Relaxed structures: PtSi

In PtSi, every Pt atom was replaced by Co or Ru. Each began in the structure of PtSi, and the atoms and the lattice relaxed within its symmetry.

PtSi (Pnma), relaxed in r2SCAN-L (VASP):
{"group": "Pnma", "cell": {"a": 5.673, "b": 3.621, "c": 5.983}, "sites": [["Pt", "4c", 0.0079, 0.25, 0.8056], ["Si", "4c", 0.1786, 0.75, 0.5819]]}

CoSi (Pnma), relaxed in r2SCAN+SOC (our DFT code):
{"group": "Pnma", "cell": {"a": 5.249, "b": 2.892, "c": 5.981}, "sites": [["Co", "4c", 0.0032, 0.75, 0.1996], ["Si", "4c", 0.1878, 0.75, 0.5588]]}

CoSi (Pnma), relaxed in r2SCAN-L (VASP):
{"group": "Pnma", "cell": {"a": 5.248, "b": 2.922, "c": 5.992}, "sites": [["Co", "4c", 0.0038, 0.75, 0.1996], ["Si", "4c", 0.1874, 0.75, 0.5592]]}

RuSi (Pnma), relaxed in r2SCAN+SOC (our DFT code):
{"group": "Pnma", "cell": {"a": 5.732, "b": 2.964, "c": 6.324}, "sites": [["Ru", "4c", 0.0114, 0.75, 0.1963], ["Si", "4c", 0.1822, 0.75, 0.5533]]}

RuSi (Pnma), relaxed in HISS (our DFT code):
{"group": "Pnma", "cell": {"a": 5.749, "b": 2.911, "c": 6.241}, "sites": [["Ru", "4c", 0.0158, 0.75, 0.1955], ["Si", "4c", 0.1835, 0.75, 0.5532]]}

RuSi (Pnma), held on the lattice of PtSi, relaxed in r2SCAN (our DFT code):
{"group": "Pnma", "cell": {"a": 5.617, "b": 3.613, "c": 5.943}, "sites": [["Ru", "4c", 0.008, 0.75, 0.1973], ["Si", "4c", 0.177, 0.75, 0.5824]]}

RuSi (Pnma), held on the lattice of PtSi, relaxed in r2SCAN+SOC (our DFT code):
{"group": "Pnma", "cell": {"a": 5.61, "b": 3.616, "c": 5.93}, "sites": [["Ru", "4c", 0.0085, 0.75, 0.1967], ["Si", "4c", 0.1762, 0.75, 0.5827]]}

RuSi (Pnma), held on the lattice of PtSi, relaxed in r2SCAN-L (VASP):
{"group": "Pnma", "cell": {"a": 5.672, "b": 3.621, "c": 5.984}, "sites": [["Ru", "4c", 0.0059, 0.75, 0.2004], ["Si", "4c", 0.1839, 0.75, 0.5829]]}

RuSi (Pnma), held on the lattice of PtSi, relaxed in HISS (our DFT code):
{"group": "Pnma", "cell": {"a": 5.57, "b": 3.586, "c": 5.906}, "sites": [["Ru", "4c", 0.0072, 0.75, 0.1986], ["Si", "4c", 0.1786, 0.75, 0.5814]]}

RuSi (Pnma), held on the lattice of PtSi, relaxed in HSE06 (our DFT code):
{"group": "Pnma", "cell": {"a": 5.596, "b": 3.597, "c": 5.931}, "sites": [["Ru", "4c", 0.0073, 0.75, 0.1988], ["Si", "4c", 0.1798, 0.75, 0.5824]]}
